Crystal record: Li2PdF4 (Immm)

Li2PdF4 was built from K2PdF4 (C2/m) by replacing K by Na, then replacing Na by Li.

Structure relaxed by r2SCAN in our DFT code. Also run on that structure: the hybrid HSE06 (our DFT code). Relaxed separately: PBEsol (our DFT code) and the machine-learned potential PET-MAD-S 1.6.

Computing times, on virtual CPUs of a shared AMD EPYC server
Method | k-points | One run
r2SCAN (our DFT code) | 8×8×8 | 36 s on 1 CPU
PBEsol (our DFT code) | 8×8×8 | 22 s on 1 CPU
mBJ (VASP) | 8×8×8 | not given
mTASK (VASP) | 8×8×8 | not given
HSE06 (our DFT code) | 4×4×4 | 29 s on 1 CPU
HSEsol (VASP) | 4×4×4 | not given
PET-MAD-S 1.6 | n/a | under 1 s on 1 CPU
One run is the wall time to compute the 7-atom cell from scratch, at fixed geometry with those k-points, plus any analysis of its bands, orbitals and charges, which differs between methods.

A machine-learned potential finds that this structure, once disturbed, distorts and gains at least 16 meV per atom.

The crystal is orthorhombic (Immm). Its primitive cell in extended XYZ format, in Å:
7
Lattice="5.3454 -2.5951 -0.4338 5.3454 2.5951 -0.4338 -0.5812 0 2.8963" pbc="T T T"
F 6.787 -1.276 -0.144
F 3.322 1.276 2.173
F 3.322 -1.276 2.173
F 6.787 1.276 -0.144
Li 3.095 0 0.621
Li 7.014 0 1.408
Pd 0 0 0

Li has 6 F at 2.02 to 2.14 Å; Pd has 4 F at 1.98 Å.

At 0 K, r2SCAN finds no imaginary vibration at the zone centre, though PBEsol finds it unstable against strain.

Band gap (eV): r2SCAN gives 0.62, HSE06 gives 2.43, PBEsol gives 0.29
Formation energy (eV/atom): r2SCAN gives −2.382, PBEsol gives −2.166, PET-MAD-S 1.6 gives −2.398
Volume per atom (Å³): r2SCAN gives 11.29, PBEsol gives 11.32, PET-MAD-S 1.6 gives 11.17
Harmonic-mean hole mass (m_e): r2SCAN gives 1.00
Highest TO phonon at Γ (cm⁻¹): r2SCAN gives 551, PBEsol gives 542, PET-MAD-S 1.6 gives 528

In r2SCAN the gap is direct; the valence edge is mainly Pd d; the conduction edge is mainly Pd d and F p. PBEsol+DMFT in the program w2dynamics has no result, as its Monte Carlo chains stayed in different states.